Computed properties of SrCa4O5 (C2/m)

The starting structure is a calculated one from the Alexandria database (agm006126629).

Structure relaxed by HSE06 in a DFT program. Relaxed separately: r2SCAN and the machine-learned potential SevenNet-0.

Computing times, on virtual CPUs of a shared AMD EPYC server
Method | k-points | One run
HSE06 | 8×8×8 | 58 s on 8 CPUs
r2SCAN | 8×8×8 | 2.2 min on 1 CPU
r2SCAN+D3(BJ)-ATM | 8×8×8 | 64 s on 1 CPU
HISS | 5×5×5 | 73 s on 2 CPUs
SevenNet-0 | n/a | under 1 s on 1 CPU
One run is the wall time to compute the 10-atom cell from scratch, at fixed geometry with those k-points, plus any analysis of its bands, orbitals and charges, which differs between methods. Semilocal runs correct the energies, forces and stresses of HISS for a coarse k-mesh, and a single run's time leaves them out.

The crystal is monoclinic (C2/m). Its primitive cell in extended XYZ format, in Å:
10
Lattice="0 -3.4416 0 -5.7155 1.7208 -0.0002 -1.5548 -1.7208 -7.3581" pbc="T T T"
O -3.635 -1.721 -3.679
O -6.221 0 -5.093
O -1.049 -3.442 -2.265
O -3.197 -3.442 -6.57
O -4.074 0 -0.789
Ca -2.608 -1.721 -1.498
Ca -4.662 -1.721 -5.86
Ca -5.188 0 -2.979
Ca -2.083 -3.442 -4.379
Sr 0 0 0

Sr has 6 O at 2.50 to 2.51 Å; Ca has 6 O at 2.35 to 2.48 Å.

Band gap (eV): HSE06 gives 5.17, r2SCAN gives 4.08
Formation energy (eV/atom): HSE06 gives −2.933, r2SCAN gives −3.151, SevenNet-0 gives −2.925
Volume per atom (Å³): HSE06 gives 14.47, r2SCAN gives 14.46, SevenNet-0 gives 14.84
Bulk modulus (GPa): SevenNet-0 gives 96
Harmonic-mean hole mass (m_e): r2SCAN gives 0.89
Shear modulus (GPa): SevenNet-0 gives 64

In HSE06 the gap is indirect.

At 0 K, PBEsol in a DFT program finds no imaginary vibration at the zone centre.